Hexagonal Mg3PtGa3Ge2 from first principles

The starting structure is a calculated one from the Alexandria database (agm002344362).

How was it computed?
The geometry is from r2SCAN (our DFT code, 500 eV cutoff) under symmetry constraints. Values from PBEsol (our DFT code), the machine-learned potential PET-OMat-S and the hybrid HSE06 (our DFT code) follow a separate relaxation.

Computing times, on virtual CPUs of a shared AMD EPYC server
Method | k-points | One run
r2SCAN (our DFT code) | 5×5×8 | 57 s on 1 CPU
r2SCAN (VASP) | 5×5×8 | not given
PBEsol (our DFT code) | 5×5×8 | 31 s on 1 CPU
TPSS (VASP) | 5×5×8 | not given
HSE06 (our DFT code) | 5×5×8 | 96 s on 6 CPUs
PET-OMat-S | n/a | under 1 s on 1 CPU
One run is the wall time to compute the 9-atom cell from scratch, at fixed geometry with those k-points, plus any analysis of its bands, orbitals and charges, which differs between methods.

HSE06 tends to make a metal's bands too wide and its moments too large, so a GGA is often nearer to measurement. The density of states is a broadened average over interpolated bands, and can be 20% or more from the value at the Fermi level itself.

Where are the atoms?
The crystal is hexagonal (P-62m). Its primitive cell in POSCAR format:
Mg3PtGa3Ge2
1.0
6.7533 0 0
-3.3767 5.8485 0
0 0 4.0108
Mg Ga Ge Pt
3 3 2 1
Direct
0 0.6002 0
0.6002 0 0
0.3998 0.3998 0
0 0.2465 0.5
0.2465 0 0.5
0.7535 0.7535 0.5
0.6667 0.3333 0.5
0.3333 0.6667 0.5
0 0 0

What is known of its stability?
At 0 K, PBEsol finds no imaginary vibration at the zone centre.

What does the calculation predict?
Property | Method and value
Formation energy (eV/atom) | r2SCAN gives −0.391, PBEsol gives −0.387, PET-OMat-S gives −0.346, HSE06 gives −0.414
Bulk modulus (GPa) | PBEsol gives 80, PET-OMat-S gives 65, HSE06 gives 81
Density of states within 0.4 eV of E_F (states/eV per atom) | r2SCAN gives 0.19, PBEsol gives 0.22, HSE06 gives 0.17